Crystal record: SrSi4O9 (C2)

SrSi4O9 was built from PbGe4O9 (C2) by replacing Ge by Si, then replacing Pb by Sr.

Structure relaxed by r2SCAN in our DFT code. Also run on that structure: G0W0@PBEsol (VASP). Relaxed separately: PBEsol (our DFT code).

Computing times, on virtual CPUs of a shared AMD EPYC server
Method | k-points | One run
r2SCAN (our DFT code) | 5×5×6 | 92 s on 1 CPU
PBEsol (our DFT code) | 5×5×6 | 61 s on 1 CPU
mBJ (VASP) | 5×5×6 | not given
mTASK (VASP) | 5×5×6 | not given
HSE06 (our DFT code) | 3×3×4 | 77 s on 1 CPU
DSH (our DFT code) | 3×3×4 | 89 s on 1 CPU
G0W0@PBEsol (VASP) | 3×3×4 | not given
evGW@r2SCAN (VASP) | 2×2×3 | not given
G0W0+BSE (VASP) | 4×4×6 | not given
One run is the wall time to compute the 14-atom cell from scratch, at fixed geometry with those k-points, plus any analysis of its bands, orbitals and charges, which differs between methods. One run of DSH (our DFT code) leaves out the run for its permittivity. The time of a method with +BSE in its name includes its semilocal bands and screening, but not the run whose gap it borrows.

The G0W0@PBEsol gap is rough, as its basis and k-mesh aren't fully converged.

Property | Method and value
Band gap (eV) | r2SCAN gives 5.42, G0W0@PBEsol gives 7.12, PBEsol gives 4.83
Formation energy (eV/atom) | r2SCAN gives −3.067, PBEsol gives −2.914
Volume per atom (Å³) | r2SCAN gives 10.94, PBEsol gives 10.93
Mean static permittivity | r2SCAN gives 8.9, PBEsol gives 9.4
Bulk modulus (GPa) | PBEsol gives 149
Harmonic-mean electron mass (m_e) | r2SCAN gives 0.590, PBEsol gives 0.507

In r2SCAN the gap is direct; the valence edge is mainly O p. evGW@r2SCAN tends to overestimate gaps. The self-consistent evGW@r2SCAN in the program VASP gives a band gap of 8.24 eV. Excitons were added by the Bethe-Salpeter equation (G0W0+BSE, in VASP), on PBEsol bands moved rigidly to the gap of G0W0@PBEsol. The equation's k-mesh and limited bands can put its refractive index 5% off, or 10% near the absorption edge. Too narrow a borrowed gap puts the excitons too low by as much, and an index too high. In G0W0+BSE, the mean refractive index at 589 nm is 1.73.

At 0 K, r2SCAN finds no imaginary vibration at the zone centre.

The crystal is monoclinic (C2). Its primitive cell in fractional coordinates:
a, b, c = 6.528, 6.528, 4.367 Å; α, β, γ = 102.84°, 102.84°, 115.28°
O 0.7536 0.2464 0
O 0.3015 0.9205 0.8408
O 0.0795 0.6985 0.1592
O 0.5438 0.6978 0.8486
O 0.3022 0.4562 0.1514
O 0.7644 0.6041 0.4663
O 0.3959 0.2356 0.5337
O 0.5405 0.9175 0.3904
O 0.0825 0.4595 0.6096
Si 0.3093 0.6907 0
Si 0.4957 0.5043 0.5
Si 0.9298 0.507 0.3167
Si 0.493 0.0702 0.6833
Sr 0.9895 0.0105 0